Relaxed structures: NbWO4

In NbWO4, every Nb atom was replaced by Mo or Ta. Each began in the structure of NbWO4, and the atoms and the lattice relaxed within its symmetry.

NbWO4 (P-421m), relaxed in LDA (VASP):
{"group": "P-42_1m", "cell": {"a": 4.904, "c": 5.592}, "sites": [["Nb", "2c", 0, 0.5, 0.1401], ["O", "4e", 0.2074, 0.7074, 0.8699], ["O", "4e", 0.2208, 0.7208, 0.3847], ["W", "2c", 0, 0.5, 0.6122]]}

MoWO4 (P-421m), relaxed in PBEsol (our DFT code):
{"group": "P-42_1m", "cell": {"a": 4.909, "c": 5.472}, "sites": [["Mo", "2c", 0, 0.5, 0.1419], ["O", "4e", 0.2057, 0.7057, 0.8672], ["O", "4e", 0.2233, 0.7233, 0.3751], ["W", "2c", 0, 0.5, 0.6017]]}

MoWO4 (P-421m), relaxed in LDA (VASP):
{"group": "P-42_1m", "cell": {"a": 4.888, "c": 5.447}, "sites": [["Mo", "2c", 0, 0.5, 0.1406], ["O", "4e", 0.2069, 0.7069, 0.868], ["O", "4e", 0.223, 0.723, 0.3738], ["W", "2c", 0, 0.5, 0.6029]]}

TaWO4 (P-421m), relaxed in LDA (VASP):
{"group": "P-42_1m", "cell": {"a": 4.914, "c": 5.574}, "sites": [["O", "4e", 0.2094, 0.7094, 0.8737], ["O", "4e", 0.2204, 0.7204, 0.3826], ["Ta", "2c", 0, 0.5, 0.1394], ["W", "2c", 0, 0.5, 0.6137]]}
